Crystal record: Li3PTe4 (P-43m)

Li3PTe4 was built from Li3PS4 (P-43m) by replacing S by Te.

VASP relaxed the cell in r2SCAN, with PBE PAW potentials (Li_sv, P, Te), a 520 eV cutoff, Gaussian smearing of 0.02 eV. A copy was also relaxed with the hybrid HSE06 (VASP).

Computing times, on virtual CPUs of a shared AMD EPYC server
Method | k-points | One run
r2SCAN (VASP) | 4×4×4 | 3.1 min on 1 CPU
MVS (VASP) | 4×4×4 | 2.3 min on 1 CPU
revTPSS (VASP) | 4×4×4 | 14 min on 2 CPUs
DD-r2SCANH (VASP) | 2×2×2 | 2.9 min on 1 CPU
HSE06 (VASP) | 3×3×3 | 3.6 min on 4 CPUs
One run is the wall time to compute the 8-atom cell from scratch, at fixed geometry with those k-points, plus any analysis of its bands, orbitals and charges, which differs between methods. One run of DD-r2SCANH (VASP) leaves out the run for its permittivity. Semilocal runs correct the energies, forces and stresses of HSE06 (VASP) for a coarse k-mesh, and a single run's time leaves them out.

Spin-orbit coupling is left out of the properties listed below, though the crystal holds Te. The formation energy's elemental references include orthorhombic P. For the thermal conductivity, force constants were fitted to randomly displaced supercells, with k-meshes of their own, for the phonons' Boltzmann equation with three-phonon, four-phonon and isotope scattering. The crystal is perfect, ordered and at its 0 K volume, and conduction and scattering by electrons are left out. With r2SCAN or PBEsol, half of about 90 measured crystals came within a fifth and nine in ten within a factor of 2, not counting the softest and most anharmonic, for which no value is given. Heat that tunnels between modes is added, by Wigner's formula. Where no program gave Born charges under r2SCAN, PBEsol's were used, which in eleven tests changed a value by up to 4%. The HSE06 k-mesh is coarse, which can put its gap about 0.05 eV off.

The crystal is cubic (P-43m). Its primitive cell in JSON:
{"lattice_angstrom": [[6.8062, 0.0, 0.0], [0.0, 6.8062, 0.0], [0.0, 0.0, 6.8062]], "species": ["Li", "Li", "Li", "P", "Te", "Te", "Te", "Te"], "fractional": [[0.0, 0.5, 0.5], [0.5, 0.0, 0.5], [0.5, 0.5, 0.0], [0.5, 0.5, 0.5], [0.2913, 0.2913, 0.2913], [0.2913, 0.7087, 0.7087], [0.7087, 0.7087, 0.2913], [0.7087, 0.2913, 0.7087]]}

Band gap (eV): r2SCAN gives 1.17, HSE06 gives 1.83
Formation energy (eV/atom): r2SCAN gives −0.569, HSE06 gives −0.575
Volume per atom (Å³): r2SCAN gives 39.41, HSE06 gives 39.90
Mean lattice thermal conductivity at 300 K (W/(m K)): r2SCAN gives 0.75

In r2SCAN the gap is indirect; the valence edge is mainly Te p; the conduction edge is mainly Te p and P s. The hybrid DD-r2SCANH in the program VASP disagrees on the band gap, giving 2.68 eV. LDA in the program Quantum ESPRESSO disagrees on the volume per atom, giving 35.19 Å³.

At 0 K, PBEsol in the program VASP finds no imaginary vibration at the zone centre.